Relaxed structures: Pb3HfZr2O9

In Pb3HfZr2O9, every Pb atom was replaced by Sn or Ba. Each began in the structure of Pb3HfZr2O9, and the atoms and the lattice relaxed within its symmetry.

Sn3HfZr2O9 (Cmmm), unstable to distortion according to a learned potential, relaxed in PBEsol (VASP):
{"group": "Cmmm", "cell": {"a": 5.82, "b": 17.933, "c": 4.058}, "sites": [["Hf", "2c", 0, 0.5, 0.5], ["O", "2b", 0, 0.5, 0], ["O", "4f", 0.25, 0.25, 0.5], ["O", "4i", 0, 0.1837, 0], ["O", "8q", 0.2395, 0.0795, 0.5], ["Sn", "2a", 0, 0, 0], ["Sn", "4i", 0, 0.3079, 0], ["Zr", "4j", 0, 0.1594, 0.5]]}

Ba3HfZr2O9 (Cmmm), held on the lattice of Pb3HfZr2O9, relaxed in PBEsol (VASP):
{"group": "Cmmm", "cell": {"a": 5.839, "b": 17.643, "c": 4.114}, "sites": [["Ba", "2a", 0, 0, 0], ["Ba", "4i", 0, 0.3337, 0], ["Hf", "2c", 0, 0.5, 0.5], ["O", "2b", 0, 0.5, 0], ["O", "4f", 0.25, 0.25, 0.5], ["O", "4i", 0, 0.1661, 0], ["O", "8q", 0.2484, 0.4173, 0.5], ["Zr", "4j", 0, 0.1662, 0.5]]}
